Relaxed structures: NiSi

Films of NiSi with (001) faces were cut to different thicknesses. Each has the bulk's composition, and bare surfaces. The in-plane lattice was held at the bulk's, and all atoms relaxed.

The (001) surface of NiSi (Pmmn), 4.7 Å film, relaxed in PBEsol (VASP):
4
Lattice="2.9636 0 0 0 3.2633 0 0 0 16.2029" pbc="T T F"
Si 0 0 6.549
Ni 1.482 1.632 7.343
Ni 0 0 8.86
Si 1.482 1.632 9.653

The (001) surface of NiSi (Pmmn), 9.4 Å film, relaxed in PBEsol (VASP):
8
Lattice="2.9636 0 0 0 3.2633 0 0 0 20.8797" pbc="T T F"
Si 0 0 6.506
Ni 1.482 1.632 7.346
Ni 0 0 8.844
Si 1.482 1.632 9.682
Si 0 0 11.198
Ni 1.482 1.632 12.036
Ni 0 0 13.534
Si 1.482 1.632 14.373

The (001) surface of NiSi (Pmmn), 14.0 Å film, relaxed in PBEsol (VASP):
12
Lattice="2.9636 0 0 0 3.2633 0 0 0 25.5566" pbc="T T F"
Si 0 0 6.508
Ni 1.482 1.632 7.359
Ni 0 0 8.855
Si 1.482 1.632 9.68
Si 0 0 11.176
Ni 1.482 1.632 12.047
Ni 0 0 13.51
Si 1.482 1.632 14.38
Si 0 0 15.877
Ni 1.482 1.632 16.702
Ni 0 0 18.198
Si 1.482 1.632 19.049

The (001) surface of NiSi (Pmmn), 18.7 Å film, relaxed in PBEsol (VASP):
16
Lattice="2.9636 0 0 0 3.2633 0 0 0 30.2335" pbc="T T F"
Si 0 0 6.505
Ni 1.482 1.632 7.349
Ni 0 0 8.845
Si 1.482 1.632 9.677
Si 0 0 11.17
Ni 1.482 1.632 12.046
Ni 0 0 13.515
Si 1.482 1.632 14.375
Si 0 0 15.858
Ni 1.482 1.632 16.719
Ni 0 0 18.187
Si 1.482 1.632 19.063
Si 0 0 20.557
Ni 1.482 1.632 21.388
Ni 0 0 22.884
Si 1.482 1.632 23.729
